Relaxed structures: PbGeO3

In PbGeO3, every Ge atom was replaced by Si or Sn. Each began in the structure of PbGeO3, and the atoms and the lattice relaxed within its symmetry.

PbGeO3 (Cmcm), relaxed in r2SCAN+rVV10:
{"group": "Cmcm", "cell": {"a": 2.96, "b": 11.0, "c": 7.414}, "sites": [["Ge", "4b", 0, 0.5, 0], ["O", "4c", 0, 0.4494, 0.75], ["O", "8f", 0, 0.1111, 0.536], ["Pb", "4c", 0, 0.2239, 0.25]]}

PbSiO3 (Cmcm), unstable to distortion according to a learned potential, relaxed in PBE+D3(BJ):
{"group": "Cmcm", "cell": {"a": 2.843, "b": 11.1, "c": 7.101}, "sites": [["O", "4c", 0, 0.4571, 0.75], ["O", "8f", 0, 0.1042, 0.5365], ["Pb", "4c", 0, 0.2223, 0.25], ["Si", "4b", 0, 0.5, 0]]}

PbSiO3 (Cmcm), unstable to distortion according to a learned potential, relaxed in r2SCAN+rVV10:
{"group": "Cmcm", "cell": {"a": 2.821, "b": 11.09, "c": 7.049}, "sites": [["O", "4c", 0, 0.4576, 0.75], ["O", "8f", 0, 0.1036, 0.5357], ["Pb", "4c", 0, 0.2204, 0.25], ["Si", "4b", 0, 0.5, 0]]}

PbSnO3 (Cmcm), relaxed in PBE+D3(BJ):
{"group": "Cmcm", "cell": {"a": 3.227, "b": 11.095, "c": 7.937}, "sites": [["O", "4c", 0, 0.4357, 0.75], ["O", "8f", 0, 0.1212, 0.5371], ["Pb", "4c", 0, 0.2283, 0.25], ["Sn", "4b", 0, 0.5, 0]]}

PbSnO3 (Cmcm), relaxed in r2SCAN+rVV10:
{"group": "Cmcm", "cell": {"a": 3.197, "b": 11.014, "c": 7.871}, "sites": [["O", "4c", 0, 0.4373, 0.75], ["O", "8f", 0, 0.1206, 0.5357], ["Pb", "4c", 0, 0.2275, 0.25], ["Sn", "4b", 0, 0.5, 0]]}

PbSnO3 (Cmcm), held on the lattice of PbGeO3, relaxed in PBE+D3(BJ):
{"group": "Cmcm", "cell": {"a": 2.996, "b": 11.041, "c": 7.501}, "sites": [["O", "4c", 0, 0.4347, 0.75], ["O", "8f", 0, 0.1248, 0.5465], ["Pb", "4c", 0, 0.2385, 0.25], ["Sn", "4b", 0, 0.5, 0]]}

PbSnO3 (Cmcm), held on the lattice of PbGeO3, relaxed in r2SCAN+rVV10:
{"group": "Cmcm", "cell": {"a": 2.96, "b": 11.0, "c": 7.414}, "sites": [["O", "4c", 0, 0.4357, 0.75], ["O", "8f", 0, 0.1242, 0.5465], ["Pb", "4c", 0, 0.2383, 0.25], ["Sn", "4b", 0, 0.5, 0]]}
